Crystal record: BaScAgS2Te (Cmcm)

This crystal was derived from BaScAgS2Se (Cmcm) by replacing Se by Te.

How was it computed?
Structure relaxed by r2SCAN in our DFT code. Also run on that structure: G0W0@HSE06 (VASP). Relaxed separately: PBEsol (our DFT code).

Computing times, on virtual CPUs of a shared AMD EPYC server
Method | k-points | One run
r2SCAN (our DFT code) | 7×7×3 | 1.7 min on 1 CPU
PBEsol (our DFT code) | 7×7×3 | 66 s on 1 CPU
HSE06 (our DFT code) | 4×4×2 | 80 s on 2 CPUs
RS-DDH (our DFT code) | 4×4×2 | 74 s on 2 CPUs
G0W0@HSE06 (VASP) | 3×3×1 | not given
evGW@r2SCAN (VASP) | 3×3×1 | not given
One run is the wall time to compute the 12-atom cell from scratch, at fixed geometry with those k-points, plus any analysis of its bands, orbitals and charges, which differs between methods. One run of RS-DDH (our DFT code) leaves out the run for its permittivity.

A machine-learned potential finds that this structure, once disturbed, distorts and gains at least 19 meV per atom. The G0W0@HSE06 gap is rough, as its basis and k-mesh aren't fully converged. Spin-orbit coupling is left out of the properties listed below, though the crystal holds Te. The formation energy's elemental references include the S8 molecule.

What does the calculation predict?
Property | Method and value
Band gap (eV) | r2SCAN gives 0.66, G0W0@HSE06 gives 1.59, PBEsol gives 0.25
Formation energy (eV/atom) | r2SCAN gives −1.558, PBEsol gives −1.374
Volume per atom (Å³) | r2SCAN gives 26.85, PBEsol gives 25.68
Harmonic-mean electron mass (m_e) | r2SCAN gives 0.961

In r2SCAN the conduction edge is mainly Sc d. evGW@r2SCAN tends to overestimate gaps. The self-consistent evGW@r2SCAN in the program VASP gives a band gap of 1.97 eV.

What is known of its stability?
At 0 K, r2SCAN finds a vibration that is very soft or unstable.

Where are the atoms?
data_BaScAgS2Te
_symmetry_space_group_name_H-M 'Cmcm'
_symmetry_Int_Tables_number 63
_cell_length_a 4.07
_cell_length_b 14.7
_cell_length_c 10.773
_cell_angle_alpha 90
_cell_angle_beta 90
_cell_angle_gamma 90
loop_
_atom_site_label
_atom_site_fract_x
_atom_site_fract_y
_atom_site_fract_z
S1 0 0.6132 0.0561
Sc1 0 0 0
Te1 0 0.1 0.75
Ag1 0 0.5219 0.25
Ba1 0 0.214 0.25